Relaxed structures: Ti5Cu3Al2

One point defect at a time was put into Ti5Cu3Al2: Ti vacancy (site 2 of 5); Al-on-Cu antisite (site 3 of 3). The perfect cell has 40 atoms. Its lattice was held, and the atoms relaxed.

A neutral Ti vacancy (site 2 of 5) in Ti5Cu3Al2 (P3m1), 40-atom cell, relaxed in r2SCAN:
{"group": "P3m1", "cell": {"a": 5.684, "c": 21.782}, "sites": [["Al", "1a", 0, 0, 0.0605], ["Al", "1a", 0, 0, 0.6522], ["Al", "3d", 0.0029, 0.5015, 0.654], ["Al", "3d", 0.5005, 0.0011, 0.0586], ["Cu", "1c", "2/3", "1/3", 0.152], ["Cu", "1c", "2/3", "1/3", 0.3472], ["Cu", "1c", "2/3", "1/3", 0.7453], ["Cu", "3d", 0.1506, 0.3012, 0.3498], ["Cu", "3d", 0.1652, 0.3304, 0.7455], ["Cu", "3d", 0.1727, 0.3455, 0.1499], ["Ti", "1a", 0, 0, 0.2435], ["Ti", "1a", 0, 0, 0.8478], ["Ti", "1c", "2/3", "1/3", 0.549], ["Ti", "1c", "2/3", "1/3", 0.9514], ["Ti", "3d", 0.0012, 0.5006, 0.8473], ["Ti", "3d", 0.0072, 0.5036, 0.2542], ["Ti", "3d", 0.1667, 0.3334, 0.5457], ["Ti", "3d", 0.1668, 0.3336, 0.9519], ["Ti", "3d", 0.5063, 0.0127, 0.4448]]}

A neutral Ti vacancy (site 2 of 5) in Ti5Cu3Al2 (P3m1), 40-atom cell, relaxed in PBEsol:
{"group": "P3m1", "cell": {"a": 5.629, "c": 21.717}, "sites": [["Al", "1a", 0, 0, 0.0596], ["Al", "1a", 0, 0, 0.6522], ["Al", "3d", 0.0027, 0.5013, 0.6538], ["Al", "3d", 0.5004, 0.0008, 0.0583], ["Cu", "1c", "2/3", "1/3", 0.1518], ["Cu", "1c", "2/3", "1/3", 0.3475], ["Cu", "1c", "2/3", "1/3", 0.7456], ["Cu", "3d", 0.1529, 0.3058, 0.3501], ["Cu", "3d", 0.1655, 0.3309, 0.7457], ["Cu", "3d", 0.1708, 0.3417, 0.1502], ["Ti", "1a", 0, 0, 0.2456], ["Ti", "1a", 0, 0, 0.8474], ["Ti", "1c", "2/3", "1/3", 0.5491], ["Ti", "1c", "2/3", "1/3", 0.9511], ["Ti", "3d", 0.0012, 0.5006, 0.8472], ["Ti", "3d", 0.0036, 0.5018, 0.2536], ["Ti", "3d", 0.1662, 0.3323, 0.5457], ["Ti", "3d", 0.1665, 0.333, 0.9515], ["Ti", "3d", 0.5065, 0.0129, 0.4454]]}

A neutral Al-on-Cu antisite (site 3 of 3) in Ti5Cu3Al2 (P3m1), 40-atom cell, relaxed in r2SCAN:
{"group": "P3m1", "cell": {"a": 5.684, "c": 21.782}, "sites": [["Al", "1a", 0, 0, 0.7504], ["Al", "1b", "1/3", "2/3", 0.0596], ["Al", "1b", "1/3", "2/3", 0.6567], ["Al", "3d", 0.3349, 0.1674, 0.0595], ["Al", "3d", 0.3361, 0.1681, 0.6524], ["Cu", "1a", 0, 0, 0.1489], ["Cu", "1a", 0, 0, 0.3465], ["Cu", "3d", 0.5001, 0.0002, 0.1497], ["Cu", "3d", 0.501, 0.002, 0.3458], ["Cu", "3d", 0.5058, 0.0116, 0.746], ["Ti", "1a", 0, 0, 0.547], ["Ti", "1a", 0, 0, 0.9547], ["Ti", "1b", "1/3", "2/3", 0.2491], ["Ti", "1b", "1/3", "2/3", 0.4442], ["Ti", "1b", "1/3", "2/3", 0.8457], ["Ti", "3d", 0.0027, 0.5014, 0.5482], ["Ti", "3d", 0.0044, 0.5022, 0.9529], ["Ti", "3d", 0.3234, 0.1617, 0.2487], ["Ti", "3d", 0.3334, 0.1667, 0.8512], ["Ti", "3d", 0.3367, 0.1683, 0.4447]]}

A neutral Al-on-Cu antisite (site 3 of 3) in Ti5Cu3Al2 (P3m1), 40-atom cell, relaxed in PBEsol:
{"group": "P3m1", "cell": {"a": 5.629, "c": 21.717}, "sites": [["Al", "1b", "1/3", "2/3", 0.7507], ["Al", "1c", "2/3", "1/3", 0.0591], ["Al", "1c", "2/3", "1/3", 0.6562], ["Al", "3d", 0.1652, 0.3304, 0.6519], ["Al", "3d", 0.1661, 0.3322, 0.0592], ["Cu", "1b", "1/3", "2/3", 0.1496], ["Cu", "1b", "1/3", "2/3", 0.3465], ["Cu", "3d", 0.3227, 0.1614, 0.7462], ["Cu", "3d", 0.3332, 0.1666, 0.3463], ["Cu", "3d", 0.3335, 0.1668, 0.1499], ["Ti", "1b", "1/3", "2/3", 0.5468], ["Ti", "1b", "1/3", "2/3", 0.9545], ["Ti", "1c", "2/3", "1/3", 0.2493], ["Ti", "1c", "2/3", "1/3", 0.4447], ["Ti", "1c", "2/3", "1/3", 0.8458], ["Ti", "3d", 0.1659, 0.3319, 0.4447], ["Ti", "3d", 0.1667, 0.3334, 0.8512], ["Ti", "3d", 0.1673, 0.3346, 0.2491], ["Ti", "3d", 0.3352, 0.1676, 0.5478], ["Ti", "3d", 0.3369, 0.1684, 0.9526]]}
